Relaxed structures: GaAlNP

Biaxial strain was applied to GaAlNP in the (001) plane. Positive strain is tensile. Indices refer to the conventional cell of the ordered crystal (Pmm2). On the tetragonal axes of the simpler crystal in which Al and Ga aren't told apart, (001) is of the type {001}. The atoms and the rest of the lattice relaxed, so that the only stress is the imposed one.

GaAlNP (Pmm2), -2% biaxial strain in the (001) plane, relaxed in PBEsol (VASP):
{"group": "Pmm2", "cell": {"a": 3.418, "b": 3.46, "c": 5.006}, "sites": [["Al", "1d", 0.5, 0.5, 0.447], ["Ga", "1a", 0, 0, 0.044], ["N", "1b", 0, 0.5, 0.2609], ["P", "1c", 0.5, 0, 0.7481]]}

GaAlNP (Pmm2), -1% biaxial strain in the (001) plane, relaxed in PBEsol (VASP):
{"group": "Pmm2", "cell": {"a": 3.453, "b": 3.495, "c": 4.951}, "sites": [["Al", "1d", 0.5, 0.5, 0.4461], ["Ga", "1a", 0, 0, 0.0442], ["N", "1b", 0, 0.5, 0.2617], ["P", "1c", 0.5, 0, 0.7479]]}

GaAlNP (Pmm2), +1% biaxial strain in the (001) plane, relaxed in PBEsol (VASP):
{"group": "Pmm2", "cell": {"a": 3.523, "b": 3.566, "c": 4.839}, "sites": [["Al", "1d", 0.5, 0.5, 0.444], ["Ga", "1a", 0, 0, 0.0451], ["N", "1b", 0, 0.5, 0.2634], ["P", "1c", 0.5, 0, 0.7475]]}

GaAlNP (Pmm2), +2% biaxial strain in the (001) plane, relaxed in PBEsol (VASP):
{"group": "Pmm2", "cell": {"a": 3.558, "b": 3.601, "c": 4.781}, "sites": [["Al", "1d", 0.5, 0.5, 0.4428], ["Ga", "1a", 0, 0, 0.0457], ["N", "1b", 0, 0.5, 0.2643], ["P", "1c", 0.5, 0, 0.7472]]}

GaAlNP (Pmm2), +2% biaxial strain in the (001) plane, other dimensions held, relaxed in PBEsol (VASP):
{"group": "Pmm2", "cell": {"a": 3.558, "b": 3.601, "c": 4.895}, "sites": [["Al", "1d", 0.5, 0.5, 0.445], ["Ga", "1a", 0, 0, 0.0439], ["N", "1b", 0, 0.5, 0.2636], ["P", "1c", 0.5, 0, 0.7476]]}
